Computed properties of Ce2AuO4 (I4/mmm)

Ce2AuO4 was derived from La2AuO4 (I4/mmm) by replacing La by Ce.

Structure relaxed by PBEsol in the program VASP. Also run on that structure: WC (GPAW). Relaxed separately: the machine-learned potential SevenNet-l3i5.

Computing times, on virtual CPUs of a shared server
Method | k-points | One run
PBEsol (VASP) | 9×9×9 | not given
WC (GPAW) | 9×9×9 | 6.9 min on 6 CPUs
SevenNet-l3i5 | n/a | under 1 s on 1 CPU
One run is the wall time to compute the 7-atom cell from scratch, at fixed geometry with those k-points, plus any analysis of its bands, orbitals and charges, which differs between methods.

A machine-learned potential finds that this structure, once disturbed, distorts and gains at least 226 meV per atom. PBEsol often misses the gap of magnetic compounds like this one. PBEsol: Without U the 4f levels lie too near the Fermi level. Bulk Ce2AuO4 was computed with parallel spins. At its relaxed geometry under PBEsol, the lower of two antiparallel starts ends about 15 meV per magnetic atom higher, and no other order was tried.

data_Ce2AuO4
_symmetry_space_group_name_H-M 'I4/mmm'
_symmetry_Int_Tables_number 139
_cell_length_a 4.122
_cell_length_b 4.122
_cell_length_c 11.661
_cell_angle_alpha 90
_cell_angle_beta 90
_cell_angle_gamma 90
loop_
_atom_site_label
_atom_site_fract_x
_atom_site_fract_y
_atom_site_fract_z
O1 0 0.5 0.25
O2 0 0.5 0
Ce1 0 0 0.1498
Au1 0 0 0.5

Property | Method and value
Formation energy (eV/atom) | PBEsol gives −2.447, SevenNet-l3i5 gives −2.382
Spin moment per atom (μB) | PBEsol gives 0.24, WC gives 0.23
Volume per atom (Å³) | PBEsol gives 14.15, SevenNet-l3i5 gives 14.72
Bulk modulus (GPa) | SevenNet-l3i5 gives 150

It has no band gap in PBEsol, and the states at the Fermi level are mainly Ce f.

At 0 K, SevenNet-l3i5 finds it unstable, with imaginary vibration at the zone centre (down to 150i cm⁻¹).